Relaxed structures: CaHfSiO5

The amount of Lu in CaHfSiO5 was varied, by putting it in place of one Ca atom in cells of 48 and 32 atoms. In each cell the atoms and the lattice relaxed.

Lu substituting for Ca in CaHfSiO5 (C2/c), 16.7% Lu, relaxed in r2SCAN:
48
Lattice="-0.4178 -4.4403 -6.7527 -0.4178 4.4403 -6.7527 10.1219 4.4403 0.0078" pbc="T T T"
Ca 1.956 1.444 -12.079
Si 5.173 2.867 -11.813
O 8.539 3.637 -11.794
O 4.112 1.924 -10.993
O 5.881 3.863 -10.732
Hf 4.447 0.012 -10.12
Hf 7.807 4.489 -10.133
O -0.372 0.479 -9.468
O 6.415 0.624 -9.537
O 1.403 2.523 -9.202
O 8.222 2.549 -9.163
Ca 3.783 2.981 -8.601
O 7.014 5.231 -8.46
Lu 0.321 -1.538 -8.44
O 3.75 0.791 -8.413
Si 0.321 1.558 -8.44
Si 7.094 1.6 -8.41
O 2.543 -1.892 -7.71
O 9.362 6.963 -7.671
O 6.011 2.556 -7.642
O 1.014 0.479 -7.412
O 7.767 0.57 -7.341
O 4.349 5.065 -7.336
Hf 6.318 4.452 -6.752
Hf 2.957 0.049 -6.74
Hf 9.689 8.817 -6.735
O -0.078 -2.459 -6.066
O 4.883 -0.578 -6.14
O 1.467 3.82 -6.089
O 8.23 3.928 -6.115
O 6.653 6.365 -5.879
O 3.237 1.864 -5.752
O 2.226 -0.803 -5.079
Ca 5.591 1.482 -5.06
Si 8.991 2.862 -5.141
O 5.591 3.682 -5.06
Si 2.191 2.862 -4.979
Ca 8.808 5.885 -4.793
O 7.945 1.864 -4.368
O 1.138 1.981 -4.062
O 9.715 3.82 -4.031
O 2.952 3.928 -4.005
Hf 1.493 -0.064 -3.385
O 3.415 0.57 -2.779
O 5.171 2.556 -2.478
O 0.739 0.771 -1.688
Si 4.088 1.6 -1.71
Ca 7.399 2.981 -1.519

Lu substituting for Ca in CaHfSiO5 (C2/c), 16.7% Lu, relaxed in PBEsol:
48
Lattice="-0.4149 -4.4307 -6.7451 -0.4149 4.4307 -6.7451 10.1041 4.4307 0.0044" pbc="T T T"
Ca 1.972 1.436 -12.085
Si 5.168 2.866 -11.801
O 8.525 3.615 -11.782
O 4.103 1.922 -10.974
O 5.875 3.869 -10.716
Hf 4.446 0.013 -10.108
Hf 7.8 4.483 -10.126
O -0.365 0.464 -9.464
O 6.413 0.614 -9.538
O 1.415 2.522 -9.19
O 8.22 2.546 -9.159
Ca 3.782 2.973 -8.604
O 7 5.227 -8.457
Lu 0.323 -1.542 -8.431
O 3.751 0.796 -8.401
Si 0.323 1.554 -8.431
Si 7.085 1.597 -8.402
O 2.531 -1.884 -7.699
O 9.336 6.953 -7.668
O 5.992 2.555 -7.633
O 1.012 0.464 -7.398
O 7.752 0.558 -7.325
O 4.338 5.044 -7.319
Hf 2.952 0.052 -6.731
Hf 6.305 4.444 -6.749
Hf 9.672 8.794 -6.729
O -0.069 -2.45 -6.085
O 4.876 -0.562 -6.142
O 1.464 3.819 -6.082
O 8.216 3.937 -6.118
O 6.648 6.352 -5.883
O 3.236 1.852 -5.736
Si 8.98 2.857 -5.15
O 2.226 -0.816 -5.076
Ca 5.583 1.483 -5.056
O 5.583 3.67 -5.056
Si 2.186 2.857 -4.962
Ca 8.779 5.867 -4.773
O 7.93 1.852 -4.376
O 1.13 1.98 -4.032
O 9.702 3.819 -4.031
O 2.95 3.937 -3.994
Hf 1.494 -0.067 -3.384
O 3.413 0.558 -2.787
O 5.173 2.555 -2.48
O 0.738 0.761 -1.686
Si 4.08 1.597 -1.711
Ca 7.384 2.973 -1.508

Lu substituting for Ca in CaHfSiO5 (C2/c), 25% Lu, spin-polarized, relaxed in r2SCAN:
32
Lattice="6.7453 0 0.0091 -0.4215 -4.4268 -6.7654 -0.4215 4.4268 -6.7654" pbc="T T T"
O 5.168 -0.795 -11.819
O 2.503 -0.503 -10.798
Hf 4.424 0.041 -10.153
O -0.361 0.486 -9.497
O 4.827 -1.888 -9.174
O 1.406 2.536 -9.195
Si 3.689 -2.833 -8.451
Lu 0.316 -1.513 -8.456
O 3.689 0.774 -8.451
Si 0.316 1.562 -8.456
Ca 3.689 2.96 -8.451
O 2.551 -1.888 -7.728
O 5.972 2.536 -7.707
O 0.994 0.486 -7.414
O 4.319 -3.831 -7.32
Hf 2.954 0.041 -6.749
Hf 6.291 4.381 -6.75
O -0.069 -2.448 -6.063
O 4.875 -0.503 -6.105
O 1.451 3.815 -6.132
O 3.21 1.882 -5.79
Ca 2.389 -2.983 -5.356
Si 5.64 -1.56 -5.131
O 2.21 -0.795 -5.083
Si 2.159 2.867 -5.005
Ca 5.411 1.444 -4.781
O 4.59 -2.545 -4.347
O 1.123 1.979 -4.083
O 6.348 -0.612 -4.004
Hf 1.508 -0.046 -3.387
O 3.481 0.596 -2.817
O 0.738 0.782 -1.69

Lu substituting for Ca in CaHfSiO5 (C2/c), 25% Lu, spin-polarized, relaxed in PBEsol:
32
Lattice="6.7368 0 0.0052 -0.4171 -4.4144 -6.757 -0.4171 4.4144 -6.757" pbc="T T T"
O 5.17 -0.803 -11.805
O 2.508 -0.478 -10.784
Hf 4.425 0.044 -10.145
O -0.354 0.469 -9.492
O 4.834 -1.882 -9.172
O 1.418 2.531 -9.186
Si 3.689 -2.827 -8.443
Lu 0.321 -1.514 -8.446
O 3.689 0.777 -8.443
Si 0.321 1.554 -8.446
Ca 3.689 2.951 -8.443
O 2.544 -1.882 -7.714
O 5.96 2.531 -7.7
O 0.995 0.469 -7.399
O 4.314 -3.835 -7.306
Hf 2.953 0.044 -6.741
Hf 6.284 4.368 -6.745
O -0.06 -2.435 -6.078
O 4.87 -0.478 -6.103
O 1.451 3.815 -6.131
O 3.211 1.873 -5.78
Ca 2.394 -2.974 -5.363
Si 5.64 -1.55 -5.136
O 2.208 -0.803 -5.082
Si 2.156 2.865 -4.993
Ca 5.402 1.44 -4.766
O 4.585 -2.542 -4.349
O 1.118 1.979 -4.056
O 6.345 -0.6 -3.998
Hf 1.512 -0.046 -3.384
O 3.482 0.579 -2.823
O 0.738 0.774 -1.689
